Relaxed structures: WMo4S8Se2

In WMo4S8Se2, one Mo atom in 12 (site 3 of 4) was replaced by Sc, Fe or Re. All runs used one cell of 45 atoms, in which the atoms and the lattice relaxed.

WMo4S8Se2 (Cm), relaxed in r2SCAN+D3(BJ):
{"group": "Cm", "cell": {"a": 5.537, "b": 3.197, "c": 31.18, "beta": 93.4}, "sites": [["Mo", "2a", 0.0003, 0, 0.0007], ["Mo", "2a", 0.1994, 0, 0.5983], ["Mo", "2a", 0.3009, 0.5, 0.4026], ["Mo", "2a", 0.399, 0, 0.197], ["S", "2a", 0.0491, 0, 0.1474], ["S", "2a", 0.0822, 0, 0.2466], ["S", "2a", 0.1504, 0.5, 0.9511], ["S", "2a", 0.1835, 0.5, 0.0503], ["S", "2a", 0.2846, 0, 0.8539], ["S", "2a", 0.3495, 0.5, 0.5486], ["S", "2a", 0.3826, 0.5, 0.6479], ["S", "2a", 0.4839, 0, 0.4518], ["Se", "2a", 0.2498, 0, 0.7495], ["Se", "2a", 0.4493, 0, 0.3479], ["W", "2a", 0.1015, 0.5, 0.8044]]}

WMo4S8Se2 (started in Cm), relaxed in rVV10 (doubtful: it relaxed to a cell whose proportions differ from the given one's by over 8%):
{"group": "R3m", "cell": {"a": 3.245, "c": 93.867}, "sites": [["Mo", "3a", 0, 0, 0.1991], ["Mo", "3a", 0, 0, 0.601], ["Mo", "3a", 0, 0, 0.8006], ["Mo", "3a", 0, 0, 0.9997], ["S", "3a", 0, 0, 0.1172], ["S", "3a", 0, 0, 0.1506], ["S", "3a", 0, 0, 0.3164], ["S", "3a", 0, 0, 0.3498], ["S", "3a", 0, 0, 0.5159], ["S", "3a", 0, 0, 0.7151], ["S", "3a", 0, 0, 0.9177], ["S", "3a", 0, 0, 0.9511], ["Se", "3a", 0, 0, 0.5509], ["Se", "3a", 0, 0, 0.7504], ["W", "3a", 0, 0, 0.3984]]}

Sc substituting for Mo (site 3 of 4) in WMo4S8Se2 (Cm), 1 in 12, spin-polarized, relaxed in r2SCAN+D3(BJ):
45
Lattice="-4.8351 -2.7915 0 4.8351 -2.7915 0 1.6118 0.9306 30.8881" pbc="T T T"
S 0 -3.722 1.524
S -1.612 -0.931 1.524
S 1.612 -0.931 1.524
S -3.224 -1.861 4.522
S 0 -1.861 4.522
S 3.223 -1.861 4.522
W 0 -3.722 6.05
W -1.612 -0.931 6.05
W 1.611 -0.931 6.05
Se -3.224 -1.861 7.75
Se 0 -1.861 7.75
Se 3.223 -1.861 7.75
S -1.612 -2.792 10.895
S 1.612 -2.792 10.895
S 0 0 10.896
Mo -3.223 -1.861 12.432
Mo 0 -1.861 12.432
Mo 3.223 -1.861 12.432
S -1.612 -2.792 13.965
S 1.612 -2.792 13.965
S 0 0 13.968
S 0 -3.597 16.883
S -1.72 -0.993 16.883
S 1.72 -0.993 16.883
Sc 0 0 18.346
Mo -1.611 -2.791 18.43
Mo 1.612 -2.791 18.43
Se 0 -3.658 20.144
Se -1.666 -0.962 20.144
Se 1.667 -0.962 20.144
S -3.224 -1.861 23.257
S 0 -1.86 23.257
S 3.225 -1.861 23.257
Mo 0 -3.722 24.794
Mo -1.612 -0.931 24.794
Mo 1.612 -0.931 24.794
S -3.223 -1.861 26.329
S 0 -1.861 26.329
S 3.224 -1.861 26.329
S -1.612 -2.792 29.341
S 1.612 -2.792 29.341
S 0 0 29.341
Mo 0 -1.861 30.877
Mo 3.223 -1.861 30.877
Mo 1.612 0.93 30.877

Sc substituting for Mo (site 3 of 4) in WMo4S8Se2 (Cm), 1 in 12, spin-polarized, relaxed in rVV10 (doubtful: it relaxed to a cell whose proportions differ from the given one's by over 8%):
45
Lattice="-4.9063 -2.8326 0 4.9063 -2.8326 0 1.6356 0.9443 31.0716" pbc="T T T"
S 0 -3.777 1.547
S -1.636 -0.944 1.547
S 1.635 -0.944 1.547
S -3.271 -1.889 4.526
S 0 -1.889 4.526
S 3.271 -1.889 4.526
W 0 -3.777 6.077
W -1.636 -0.944 6.077
W 1.635 -0.944 6.077
Se -3.271 -1.889 7.812
Se 0 -1.889 7.812
Se 3.271 -1.889 7.812
S -1.635 -2.833 10.937
S 1.635 -2.833 10.937
S 0 0 10.938
Mo -3.271 -1.888 12.496
Mo 0 -1.889 12.496
Mo 3.271 -1.888 12.496
S -1.635 -2.833 14.052
S 1.635 -2.833 14.052
S 0 0 14.055
S 0 -3.655 16.971
S -1.74 -1.005 16.971
S 1.741 -1.005 16.971
Sc 0 0 18.443
Mo -1.635 -2.832 18.541
Mo 1.636 -2.832 18.541
Se 0 -3.722 20.287
Se -1.683 -0.971 20.287
Se 1.684 -0.971 20.287
S -3.271 -1.889 23.393
S 0 -1.887 23.393
S 3.272 -1.889 23.393
Mo 0 -3.776 24.953
Mo -1.635 -0.944 24.953
Mo 1.636 -0.944 24.953
S -3.271 -1.888 26.51
S 0 -1.888 26.51
S 3.271 -1.888 26.51
S -1.636 -2.833 29.503
S 1.635 -2.833 29.503
S 0 0 29.503
Mo 0 -1.889 31.062
Mo 3.271 -1.889 31.062
Mo 1.635 0.944 31.062

Fe substituting for Mo (site 3 of 4) in WMo4S8Se2 (Cm), 1 in 12, spin-polarized, relaxed in r2SCAN+D3(BJ):
45
Lattice="-4.7887 -2.7648 0 4.7887 -2.7648 0 1.5963 0.9216 31.1048" pbc="T T T"
S 0 -3.687 1.521
S -1.596 -0.922 1.521
S 1.596 -0.922 1.521
S -3.193 -1.843 4.552
S 0 -1.843 4.552
S 3.192 -1.843 4.552
W 0 -3.686 6.093
W -1.596 -0.922 6.093
W 1.596 -0.922 6.093
Se -3.193 -1.843 7.804
Se 0 -1.843 7.804
Se 3.192 -1.843 7.804
S -1.596 -2.765 10.971
S 1.596 -2.765 10.971
S 0 0 10.97
Mo -3.192 -1.843 12.517
Mo 0 -1.843 12.517
Mo 3.193 -1.843 12.517
S -1.596 -2.765 14.064
S 1.596 -2.765 14.064
S 0 0 14.059
S 0 -3.755 17.083
S -1.536 -0.887 17.083
S 1.537 -0.887 17.083
Mo -1.596 -2.765 18.557
Mo 1.597 -2.765 18.557
Fe 0 0 18.561
Se 0 -3.743 20.238
Se -1.547 -0.893 20.238
Se 1.547 -0.893 20.238
S -3.191 -1.842 23.416
S 0 -1.845 23.416
S 3.191 -1.842 23.416
Mo 0 -3.687 24.962
Mo -1.596 -0.922 24.962
Mo 1.596 -0.922 24.962
S -3.192 -1.843 26.508
S 0 -1.843 26.508
S 3.192 -1.843 26.508
S -1.596 -2.765 29.535
S 1.596 -2.765 29.535
S 0 0 29.535
Mo -3.193 -1.843 31.08
Mo 0 -1.843 31.08
Mo 3.192 -1.843 31.08

Fe substituting for Mo (site 3 of 4) in WMo4S8Se2 (Cm), 1 in 12, spin-polarized, relaxed in rVV10 (doubtful: it relaxed to a cell whose proportions differ from the given one's by over 8%):
45
Lattice="-4.8612 -2.8066 0 4.8612 -2.8066 0 1.6204 0.9355 31.2349" pbc="T T T"
S 0 -3.742 1.538
S -1.621 -0.936 1.538
S 1.62 -0.936 1.538
S -3.241 -1.871 4.55
S 0 -1.871 4.55
S 3.241 -1.871 4.55
W 0 -3.742 6.114
W -1.62 -0.936 6.114
W 1.62 -0.936 6.114
Se -3.241 -1.871 7.86
Se 0 -1.871 7.86
Se 3.241 -1.871 7.86
S -1.62 -2.806 11.011
S 1.621 -2.806 11.011
S 0 0 11.01
Mo -3.24 -1.871 12.579
Mo 0 -1.871 12.579
Mo 3.241 -1.871 12.579
S -1.62 -2.806 14.149
S 1.621 -2.806 14.149
S 0 0 14.142
S 0 -3.827 17.147
S -1.546 -0.893 17.147
S 1.547 -0.893 17.147
Mo -1.62 -2.806 18.63
Mo 1.621 -2.806 18.63
Fe 0 0 18.625
Se 0 -3.811 20.341
Se -1.56 -0.901 20.341
Se 1.561 -0.901 20.341
S -3.239 -1.87 23.494
S 0 -1.873 23.494
S 3.239 -1.87 23.494
Mo 0 -3.743 25.062
Mo -1.62 -0.935 25.062
Mo 1.62 -0.935 25.062
S -3.241 -1.871 26.63
S 0 -1.872 26.63
S 3.24 -1.871 26.63
S -1.621 -2.807 29.637
S 1.62 -2.807 29.637
S 0 0 29.637
Mo -3.241 -1.871 31.205
Mo 0 -1.871 31.205
Mo 3.24 -1.871 31.205

Re substituting for Mo (site 3 of 4) in WMo4S8Se2 (Cm), 1 in 12, spin-polarized, relaxed in r2SCAN+D3(BJ):
45
Lattice="-4.7908 -2.7659 0 4.7906 -2.7657 0 1.5968 0.9219 31.1126" pbc="T T T"
S 0 -3.688 1.516
S -1.597 -0.922 1.516
S 1.597 -0.922 1.516
S -3.194 -1.844 4.546
S 0 -1.844 4.546
S 3.194 -1.844 4.546
W 0 -3.688 6.086
W -1.597 -0.922 6.086
W 1.597 -0.922 6.086
Se -3.194 -1.844 7.797
Se 0 -1.844 7.797
Se 3.194 -1.844 7.797
S -1.597 -2.766 10.963
S 1.597 -2.766 10.963
S 0 0 10.962
Mo -3.194 -1.844 12.509
Mo 0 -1.844 12.508
Mo 3.194 -1.844 12.508
S -1.597 -2.766 14.055
S 1.597 -2.766 14.055
S 0 0 14.054
S 0.002 -3.709 17.072
S -1.582 -0.913 17.068
S 1.58 -0.91 17.072
Mo -1.595 -2.764 18.594
Mo 1.6 -2.765 18.594
Re -0.006 -0.004 18.586
Se 0.002 -3.707 20.306
Se -1.584 -0.914 20.309
Se 1.581 -0.91 20.306
S -3.193 -1.843 23.421
S 0 -1.845 23.42
S 3.193 -1.843 23.42
Mo 0 -3.688 24.968
Mo -1.597 -0.922 24.968
Mo 1.597 -0.921 24.968
S -3.193 -1.844 26.515
S 0 -1.844 26.514
S 3.194 -1.844 26.514
S -1.597 -2.766 29.538
S 1.597 -2.766 29.538
S 0 0 29.538
Mo -3.194 -1.844 31.083
Mo 0 -1.844 31.083
Mo 3.194 -1.844 31.083

Re substituting for Mo (site 3 of 4) in WMo4S8Se2 (Cm), 1 in 12, spin-polarized, relaxed in rVV10 (doubtful: it relaxed to a cell whose proportions differ from the given one's by over 8%):
45
Lattice="-4.8619 -2.807 0.0003 4.8619 -2.807 -0.0001 1.6194 0.9349 31.2902" pbc="T T T"
S 0 -3.743 1.539
S -1.621 -0.936 1.539
S 1.62 -0.936 1.539
S -3.242 -1.872 4.55
S 0 -1.872 4.549
S 3.241 -1.872 4.549
W 0 -3.743 6.113
W -1.621 -0.936 6.113
W 1.62 -0.936 6.113
Se -3.241 -1.871 7.859
Se 0 -1.871 7.859
Se 3.241 -1.871 7.859
S -1.621 -2.807 11.008
S 1.62 -2.807 11.008
S 0 0 11.007
Mo -3.242 -1.872 12.576
Mo 0 -1.871 12.576
Mo 3.241 -1.872 12.576
S -1.621 -2.807 14.145
S 1.62 -2.807 14.145
S 0 0 14.144
S 0 -3.761 17.146
S -1.606 -0.927 17.146
S 1.605 -0.927 17.146
Mo -1.621 -2.807 18.693
Mo 1.62 -2.807 18.693
Re -0.001 -0.001 18.683
Se 0 -3.76 20.446
Se -1.607 -0.928 20.446
Se 1.606 -0.927 20.446
S -3.242 -1.871 23.55
S -0.001 -1.873 23.55
S 3.239 -1.871 23.549
Mo -0.001 -3.744 25.12
Mo -1.621 -0.936 25.12
Mo 1.619 -0.936 25.12
S -3.242 -1.872 26.689
S -0.001 -1.872 26.689
S 3.24 -1.872 26.689
S -1.622 -2.808 29.694
S 1.619 -2.808 29.694
S -0.002 -0.001 29.694
Mo -3.243 -1.872 31.262
Mo -0.002 -1.872 31.262
Mo 3.24 -1.872 31.261
